Sr2Cu3Ga4Ge (P-4m2)

The starting structure is a calculated one from the Alexandria database (agm004509132).

Structure relaxed by r2SCAN in our DFT code. Relaxed separately: the machine-learned potential SevenNet-0, SCAN+rVV10 (VASP) and the hybrid HISS (our DFT code).

Computing times, on virtual CPUs of a shared AMD EPYC server
Method | k-points | One run
r2SCAN (our DFT code) | 8×8×3 | 87 s on 1 CPU
r2SCAN (VASP) | 8×8×3 | not given
r2SCAN+SOC (our DFT code) | 8×8×3 | 3.4 min on 2 CPUs
SCAN+rVV10 (VASP) | 8×8×3 | not given
HISS (our DFT code) | 8×8×3 | 1.7 min on 8 CPUs
HSE06 (our DFT code) | 8×8×3 | 2.4 min on 8 CPUs
SevenNet-0 | n/a | under 1 s on 1 CPU
One run is the wall time to compute the 10-atom cell from scratch, at fixed geometry with those k-points, plus any analysis of its bands, orbitals and charges, which differs between methods.

HISS tends to make a metal's bands too wide and its moments too large, so a GGA is often nearer to measurement. SCAN+rVV10 is the meta-GGA SCAN with nonlocal correlation for dispersion forces. HISS is a doubly range-separated hybrid on PBE, with exact exchange only at middle range. The density of states is a broadened average over interpolated bands, and can be 20% or more from the value at the Fermi level itself.

Formation energy (eV/atom): r2SCAN gives −0.352, SevenNet-0 gives −0.349, SCAN+rVV10 gives −0.395
Bulk modulus (GPa): SevenNet-0 gives 57
Density of states within 0.4 eV of E_F (states/eV per atom): r2SCAN gives 0.38, SCAN+rVV10 gives 0.38, HISS gives 0.31

At 0 K, the hybrid HSE06 in our DFT code finds no imaginary vibration at the zone centre.

The crystal is tetragonal (P-4m2). Its primitive cell in extended XYZ format, in Å:
10
Lattice="4.2338 0 0 0 4.2338 0 0 0 10.6665" pbc="T T T"
Cu 0 0 0
Cu 0 2.117 6.682
Cu 2.117 0 3.985
Ga 2.117 2.117 5.333
Ga 0 0 5.333
Ga 0 2.117 9.176
Ga 2.117 0 1.491
Ge 2.117 2.117 0
Sr 0 2.117 2.714
Sr 2.117 0 7.953